Relaxed structures from a DFT study of interstitial Mg in LiNbO3 (R3c)

They can include metastable forms and reference structures, such as a clean host or a free molecule. Learned potentials proposed many of the starting structures, and made any amorphous part.

A periodic cell (Li16MgNb16O48, charge +1, net moment 1 μB), relaxed in DD-RSH-CAM:
81
Lattice="-5.1376 -8.8986 0 -10.2753 0 0 -5.1376 -2.9662 -9.2559" pbc="T T T"
Nb -12.781 -10.407 -8.574
Nb -17.945 -10.302 -8.555
Li -10.22 -8.892 -8.612
Nb -10.216 -5.964 -8.56
Nb -15.417 -5.919 -8.518
O -14.404 -10.596 -7.663
O -9.326 -10.509 -7.675
O -12.108 -8.864 -7.669
O -14.389 -7.225 -7.675
O -11.876 -6.163 -7.688
O -9.641 -4.421 -7.663
O -11.803 -2.755 -7.664
O -17.316 -8.877 -7.594
O -9.335 -7.314 -7.614
O -6.723 -6.124 -7.598
O -14.76 -4.398 -7.643
O -6.649 -2.764 -7.628
Li -12.814 -4.468 -7.185
Li -15.365 -8.885 -6.973
Li -7.686 -4.456 -6.971
Li -10.24 -8.871 -6.491
Nb -12.796 -7.416 -6.286
Nb -10.258 -2.956 -6.314
Nb -7.688 -7.408 -6.239
Nb -5.115 -2.949 -6.229
O -15.987 -10.335 -5.355
O -13.846 -8.698 -5.366
O -13.43 -5.9 -5.413
O -8.298 -5.878 -5.368
O -8.593 -3.194 -5.375
O -10.842 -10.322 -5.311
O -8.713 -8.667 -5.292
O -16.363 -7.638 -5.338
O -11.22 -7.644 -5.311
O -11.177 -4.224 -5.331
O -6.079 -4.238 -5.333
O -13.752 -3.135 -5.324
Li -15.403 -5.976 -4.904
Li -12.794 -10.339 -4.654
Li -7.688 -10.301 -4.689
Li -10.17 -5.963 -4.672
Nb -12.78 -4.462 -4.103
Nb -15.358 -8.943 -3.98
Nb -7.752 -4.355 -3.983
Nb -10.274 -8.89 -3.843
O -6.737 -9.149 -3.052
O -14.79 -7.378 -3.065
O -6.716 -5.744 -3.056
O -11.9 -9.113 -3.005
O -9.66 -7.326 -3.008
O -9.309 -4.666 -3.048
O -7.081 -2.923 -3.043
O -9.245 -1.287 -3.036
O -4.132 -1.247 -2.97
O -11.889 -5.653 -2.915
O -4.137 -4.648 -2.865
O -12.257 -2.955 -2.824
Li -7.713 -7.454 -2.381
Li -12.869 -7.413 -2.304
Li -10.256 -2.983 -2.3
Li -5.103 -2.897 -2.294
Nb -5.216 -5.905 -1.875
Nb -10.204 -5.941 -1.593
Nb -7.699 -1.48 -1.571
Nb -2.458 -1.445 -1.65
Mg -12.879 -4.439 -1.263
O -13.427 -8.867 -0.695
O -8.262 -8.801 -0.726
O -11.242 -7.196 -0.699
O -6.077 -7.169 -0.671
O -13.783 -6.152 -0.704
O -8.618 -6.104 -0.694
O -5.691 -4.48 -0.66
O -10.916 -4.386 -0.748
O -8.716 -2.773 -0.719
O -3.552 -2.762 -0.694
O -11.189 -1.67 -0.659
O -6.071 -1.745 -0.719
Li -5.093 -0.02 -0.052
Li -15.344 -8.862 -0.023
Li -7.66 -4.408 -0.027

A periodic cell (Li16MgNb16O48, charge +1, net moment 1 μB), relaxed in DD-RSH-CAM:
81
Lattice="-5.1376 -8.8986 0 -10.2753 0 0 -5.1376 -2.9662 -9.2559" pbc="T T T"
Nb -10.278 -5.947 -8.751
Nb -17.95 -10.449 -8.562
Nb -15.39 -5.942 -8.574
Nb -12.814 -10.468 -8.545
O -14.45 -10.699 -7.675
O -9.351 -10.613 -7.684
O -17.372 -8.946 -7.661
O -14.351 -7.252 -7.684
O -11.818 -6.22 -7.674
O -6.718 -6.154 -7.681
O -14.752 -4.422 -7.674
O -6.686 -2.852 -7.672
O -11.833 -2.842 -7.663
O -12.151 -8.953 -7.65
O -9.309 -7.255 -7.644
O -9.683 -4.535 -7.649
Li -15.399 -8.962 -6.993
Li -12.808 -4.499 -7.02
Li -7.714 -4.488 -6.96
Mg -10.235 -8.943 -6.886
Nb -12.894 -7.441 -6.251
Nb -7.616 -7.422 -6.297
Li -10.25 -5.973 -6.268
Nb -5.11 -3.075 -6.233
Nb -10.258 -3 -6.232
O -16.037 -10.403 -5.357
O -10.862 -10.383 -5.428
O -13.845 -8.761 -5.368
O -8.823 -8.764 -5.359
O -11.183 -7.625 -5.432
O -13.452 -5.947 -5.351
O -11.214 -4.391 -5.37
O -6.136 -4.323 -5.352
O -8.651 -3.21 -5.358
O -16.332 -7.687 -5.334
O -8.459 -5.869 -5.298
O -13.763 -3.256 -5.344
Li -18.01 -10.387 -4.723
Li -7.644 -1.537 -4.682
Li -15.406 -5.973 -4.624
Li -10.222 -5.972 -4.195
Nb -15.409 -8.944 -3.933
Nb -10.195 -8.937 -3.909
Nb -7.746 -4.559 -3.95
Nb -12.806 -4.5 -3.915
O -11.89 -9.185 -3.11
O -6.686 -5.801 -3.06
O -4.16 -4.749 -3.062
O -7.115 -2.986 -3.079
O -6.756 -9.186 -3.047
O -14.788 -7.442 -3.038
O -9.653 -7.427 -2.973
O -11.806 -5.789 -3.006
O -9.331 -4.732 -2.953
O -12.193 -2.994 -3.04
O -4.109 -1.36 -3.029
O -9.274 -1.34 -3.046
Li -5.159 -3.044 -2.508
Li -12.804 -7.485 -2.365
Li -10.249 -3.023 -2.351
Li -7.683 -7.452 -2.345
Nb -7.716 -1.531 -1.694
Nb -5.117 -6.012 -1.631
Nb -2.527 -1.522 -1.627
Nb -10.253 -5.964 -1.525
O -13.424 -8.918 -0.761
O -5.757 -4.471 -0.771
O -6.054 -1.754 -0.777
O -8.296 -8.931 -0.723
O -11.28 -7.276 -0.69
O -6.143 -7.279 -0.737
O -13.796 -6.211 -0.723
O -8.639 -6.211 -0.665
O -10.883 -4.452 -0.671
O -8.696 -2.801 -0.743
O -3.533 -2.849 -0.749
O -11.191 -1.756 -0.732
Li -12.834 -4.512 -0.026
Li -7.691 -4.493 -0.046
Li -10.226 -0.025 -0.032
Li -5.127 -0.032 -0.035
